ScZrRuIr (F-43m)

The starting structure is a calculated one from the Alexandria database (agm001312034).

Method
We optimised the atoms and lattice with plane-wave r2SCAN in our DFT code, keeping the symmetry. We then ran the hybrid HSE06 (our DFT code) on the result. For comparison we relaxed it with PBEsol (our DFT code) and the machine-learned potential PET-OMAD-S.

Computing times, on virtual CPUs of a shared AMD EPYC server
Method | k-points | One run
r2SCAN (our DFT code) | 10×10×10 | 30 s on 1 CPU
r2SCAN (VASP) | 10×10×10 | not given
PBEsol (our DFT code) | 10×10×10 | 20 s on 1 CPU
OFR2 (VASP) | 10×10×10 | not given
r2SCAN+SOC (our DFT code) | 10×10×10 | 64 s on 1 CPU
HSE06 (our DFT code) | 10×10×10 | 48 s on 8 CPUs
PET-OMAD-S | n/a | under 1 s on 1 CPU
PBEsol+DMFT (w2dynamics) | 8×8×8 | not given
One run is the wall time to compute the 4-atom cell from scratch, at fixed geometry with those k-points, plus any analysis of its bands, orbitals and charges, which differs between methods. DMFT's k-points and times are for primitive cells, which can have fewer atoms, and one run covers its bands and all the iterations of its loop.

The Fermi velocity is from interpolated bands, which at times puts it 10 to 20% too low. HSE06 tends to make a metal's bands too wide and its moments too large, so a GGA is often nearer to measurement. The density of states is a broadened average over interpolated bands, and can be 20% or more from the value at the Fermi level itself.

Structure
The crystal is cubic (F-43m). Its primitive cell in POSCAR format:
ScZrRuIr
1.0
0 3.2381 3.2381
3.2381 0 3.2381
3.2381 3.2381 0
Sc Zr Ru Ir
1 1 1 1
Direct
0 0 0
0.5 0.5 0.5
0.75 0.75 0.75
0.25 0.25 0.25

Stability
At 0 K, PBEsol finds no imaginary vibration at the zone centre.

Properties
Property | Method and value
Formation energy (eV/atom) | r2SCAN gives −0.939, PBEsol gives −0.825, PET-OMAD-S gives −0.828
Volume per atom (Å³) | r2SCAN gives 16.98, PBEsol gives 16.58, PET-OMAD-S gives 16.55
Bulk modulus (GPa) | PBEsol gives 191, PET-OMAD-S gives 176
Density of states at E_F (states/eV per atom) | r2SCAN gives 0.24, HSE06 gives 0.17, PBEsol gives 0.25
Shear modulus (GPa) | PBEsol gives 85, PET-OMAD-S gives 78
Debye temperature from elasticity (K) | PBEsol gives 368, PET-OMAD-S gives 352
Highest phonon at Γ (cm⁻¹) | PBEsol gives 263, PET-OMAD-S gives 265
Mean Fermi velocity (10⁵ m/s) | r2SCAN gives 3.7, HSE06 gives 4.2, PBEsol gives 3.6

It has no band gap in r2SCAN. It has none in HSE06 either. With 14×14×14 k-points in place of 10×10×10, r2SCAN gives a mean Fermi velocity of 4.2 × 10⁵ m/s. Dynamical mean-field theory (PBEsol+DMFT in w2dynamics; U = 4.7 eV and J = 0.62 eV on Ru d) describes the paramagnet at 600 K. Such results depend on U and J. The paramagnet is a Fermi liquid. It has a mass enhancement of 1.1 and no large unscreened d moment.